CeAgCuGe2 (I-4m2)

The starting structure is that of CeCu2Si2 (I4/mmm), with Si replaced by Ge and half of the Cu replaced by Ag in one ordered arrangement.

PBE: plane-wave DFT (VASP), gave the structure
MACE-MPA-0: machine-learned potential, relaxed for itself
PBEsol: plane-wave DFT (GPAW), at the PBE geometry

Computing times, on virtual CPUs of a shared server
Method | k-points | One run
PBE (VASP) | 9×9×9 | not given
PBEsol (GPAW) | 9×9×9 | 11 min on 2 CPUs
MACE-MPA-0 | n/a | under 1 s on 1 CPU
One run is the wall time to compute the 5-atom cell from scratch, at fixed geometry with those k-points, plus any analysis of its bands, orbitals and charges, which differs between methods.

The density of states is a broadened average over interpolated bands, and can be 20% or more from the value at the Fermi level itself. The spins were started parallel, and another order may lie lower.

The crystal is tetragonal (I-4m2). Its primitive cell in POSCAR format:
CeAgCuGe2
1.0
0 -4.2346 0
-4.2346 0 0
2.1173 -2.1173 -5.3791
Cu Ge Ag Ce
1 2 1 1
Direct
0.25 0.25 0.5
0.6151 0.3849 0.7699
0.3849 0.6151 0.2301
0.75 0.75 0.5
0 0 0

At 0 K, PBE in the program GPAW finds no imaginary vibration at the zone centre.

Formation energy (eV/atom): PBE gives −0.408, MACE-MPA-0 gives −0.408
Spin moment per atom (μB): PBE gives 0.16, PBEsol gives 0.15
Volume per atom (Å³): PBE gives 19.29, MACE-MPA-0 gives 19.23
Bulk modulus (GPa): MACE-MPA-0 gives 86
Density of states at E_F (states/eV per atom): PBE gives 1.29, PBEsol gives 1.46
Shear modulus (GPa): MACE-MPA-0 gives 42
Highest phonon at Γ (cm⁻¹): MACE-MPA-0 gives 235

It has no band gap in PBE, and the states at the Fermi level are mainly Ce f. In GPAW, PBE gives a density of states at E_F of 1.54 states/eV per atom. Local-orbital PBE+D3 in the program CP2K disagrees on the density of states at E_F, giving 0.24 states/eV per atom.